CaNiPN (P4/nmm)

The starting structure is a calculated one, made by putting other elements into a structure from the Materials Project or the Crystallography Open Database and relaxing it with the learned potential PET-OMat.

How was it computed?
Our DFT code relaxed the cell in r2SCAN, with our DFT code's soft PAW datasets, plane waves to 500 eV, Gaussian smearing of 0.1 eV. A copy was also relaxed with the hybrid HSE06 (our DFT code).

Computing times, on virtual CPUs of a shared AMD EPYC server
Method | k-points | One run
r2SCAN (our DFT code) | 10×10×5 | 43 s on 1 CPU
revTPSS (VASP) | 10×10×5 | not given
OFR2 (VASP) | 10×10×5 | not given
HSE03 (our DFT code) | 8×8×4 | 36 s on 4 CPUs
HSE06 (our DFT code) | 8×8×4 | 36 s on 4 CPUs
One run is the wall time to compute the 8-atom cell from scratch, at fixed geometry with those k-points, plus any analysis of its bands, orbitals and charges, which differs between methods.

The properties listed below are for a state with no moment on Ni. The formation energy's elemental references include orthorhombic P. The resistivity is only the part that phonons cause in a perfect, ordered crystal, by the Boltzmann equation with harmonic phonons and no thermal expansion. In tests, half of 74 compounds measured 1.1 to 2 times r2SCAN's value, or 1.2 to 2.1 times PBEsol's, in part from their defects. A quarter measured more, carbides often several times as much, and a few about a third less than was computed. The mean over directions is the inverse of the mean conductivity, and is near a polycrystal's value. HSE06 tends to make a metal's bands too wide and its moments too large, so a GGA is often nearer to measurement.

Where are the atoms?
The crystal is tetragonal (P4/nmm). Its primitive cell in POSCAR format:
CaNiPN
1.0
3.635 0 0
0 3.635 0
0 0 8.1323
N P Ca Ni
2 2 2 2
Direct
0.5 0 0.6413
0 0.5 0.3587
0.5 0 0.8428
0 0.5 0.1572
0.5 0 0.35
0 0.5 0.65
0 0 0
0.5 0.5 0

What is known of its stability?
At 0 K, r2SCAN finds no imaginary vibration in a supercell of 256 atoms.

What does the calculation predict?
Formation energy (eV/atom): r2SCAN gives −1.099, HSE06 gives −0.965
Volume per atom (Å³): r2SCAN gives 13.43, HSE06 gives 13.42
Resistivity from phonons at 300 K (mean over directions), in μΩ cm: r2SCAN gives 29.8
Bulk modulus (GPa): HSE06 gives 129

It has no band gap in r2SCAN, and the states at the Fermi level are mainly Ni d and P p. It has none in HSE03 or HSE06 either.